Monoclinic Ca2Al3InO8 from first principles

This crystal was built from CaAl2O4 (P21/m) by replacing 25% of the Al by In in an ordered pattern.

Method
Structure relaxed by r2SCAN in our DFT code. Relaxed separately: the hybrid HSE06 (our DFT code) and PBEsol (our DFT code).

Computing times, on virtual CPUs of a shared AMD EPYC server
Method | k-points | One run
r2SCAN (our DFT code) | 5×7×4 | 97 s on 1 CPU
PBEsol (our DFT code) | 5×7×4 | 64 s on 1 CPU
r2SCAN+D4 (our DFT code) | 5×7×4 | 49 s on 1 CPU
rMS-RPBEl (VASP) | 5×7×4 | not given
DD-r2SCANH (VASP) | 3×4×2 | not given
HSE06 (our DFT code) | 3×4×2 | 65 s on 1 CPU
One run is the wall time to compute the 14-atom cell from scratch, at fixed geometry with those k-points, plus any analysis of its bands, orbitals and charges, which differs between methods. One run of DD-r2SCANH (VASP) leaves out the run for its permittivity. Semilocal runs correct the energies, forces and stresses of HSE06 (our DFT code) for a coarse k-mesh, and a single run's time leaves them out.

The HSE06 k-mesh is coarse, which can put its gap about 0.05 eV off.

Properties
Band gap (eV): r2SCAN gives 4.17, HSE06 gives 5.22, PBEsol gives 3.49
Formation energy (eV/atom): r2SCAN gives −2.986, HSE06 gives −2.808, PBEsol gives −2.792
Volume per atom (Å³): r2SCAN gives 11.24, HSE06 gives 11.23, PBEsol gives 11.21
Mean static permittivity: r2SCAN gives 11.4, PBEsol gives 12.2

In r2SCAN the gap is direct; the valence edge is mainly O p. The hybrid DD-r2SCANH in the program VASP disagrees on the band gap, giving 6.76 eV.

Stability
At 0 K, r2SCAN finds no imaginary vibration at the zone centre. Its r2SCAN energy of mixing from CaAl2O4 and CaIn2O4 in the P21/m structure is +51 meV/atom.

Structure
The crystal is monoclinic, Pm (No. 6), with a = 5.773 Å, b = 3.848 Å, c = 7.241 Å, β = 101.9°. Its sites are O 1b (0.013, 1/2, 0.679), 1a (0.959, 0, 0.303), 1b (0.128, 1/2, 0.083), 1a (0.860, 0, 0.925), 1b (0.578, 1/2, 0.676), 1a (0.441, 0, 0.309), 1b (0.666, 1/2, 0.080), 1a (0.365, 0, 0.957); In 1b (0.343, 1/2, 0.857); Al 1a (0.659, 0, 0.137), 1b (0.845, 1/2, 0.890), 1a (0.150, 0, 0.118); Ca 1b (0.228, 1/2, 0.419), 1a (0.767, 0, 0.567).